Trigonal CaCe2ZrO6 from first principles

This crystal was modelled from CaLa2ZrO6 (R-3) by replacing La by Ce.

We optimised the atoms and lattice with plane-wave PBEsol in our DFT code, keeping the symmetry. We then ran vdW-DF-cx+U+SOC (VASP; U = 4.5 eV on Ce f) on the result. For comparison we relaxed it with the machine-learned potential MACE-MPA-0.

Computing times, on virtual CPUs of a shared AMD EPYC server
Method | k-points | One run
PBEsol (our DFT code) | 7×7×7 | 87 s on 1 CPU
vdW-DF-cx+U+SOC (VASP) | 7×7×7 | not given
HSE06 (VASP) | 6×6×6 | not given
HISS (our DFT code) | 7×7×7 | 29 min on 16 CPUs
MACE-MPA-0 | n/a | under 1 s on 1 CPU
One run is the wall time to compute the 10-atom cell from scratch, at fixed geometry with those k-points, plus any analysis of its bands, orbitals and charges, which differs between methods. HSE06 (VASP) takes its exact exchange from every second k-point along each axis.

The density of states is a broadened average over interpolated bands, and can be 20% or more from the value at the Fermi level itself. Bulk CaCe2ZrO6 was computed with parallel spins. At its relaxed geometry under PBEsol, the lower of two antiparallel starts ends about 15 meV per magnetic atom higher, and no other order was tried. A review of the runs doubts the formation energy from HSE06 (VASP), as the reference from which the result counts may be unsound.

data_CaCe2ZrO6
_symmetry_space_group_name_H-M 'R-3'
_symmetry_Int_Tables_number 148
_cell_length_a 5.933
_cell_length_b 5.933
_cell_length_c 14.373
_cell_angle_alpha 90
_cell_angle_beta 90
_cell_angle_gamma 120
loop_
_atom_site_label
_atom_site_fract_x
_atom_site_fract_y
_atom_site_fract_z
O1 0.0397 0.401 0.2563
Ca1 0 0 0
Zr1 0 0 0.5
Ce1 0 0 0.278

Property | Method and value
Band gap (eV) | PBEsol gives 0.00, vdW-DF-cx+U+SOC gives 2.75
Formation energy (eV/atom) | PBEsol gives −3.262, MACE-MPA-0 gives −3.367
Spin moment per atom (μB) | PBEsol gives 0.20, vdW-DF-cx+U+SOC gives 0.19
Volume per atom (Å³) | PBEsol gives 14.60, MACE-MPA-0 gives 15.51
Bulk modulus (GPa) | MACE-MPA-0 gives 88
Density of states at E_F (states/eV per atom) | PBEsol gives 1.29

It has no band gap in PBEsol. r2SCAN in our DFT code has no result, as its electronic state failed the program's own checks.

At 0 K, MACE-MPA-0 finds no imaginary vibration in a supercell of 80 atoms.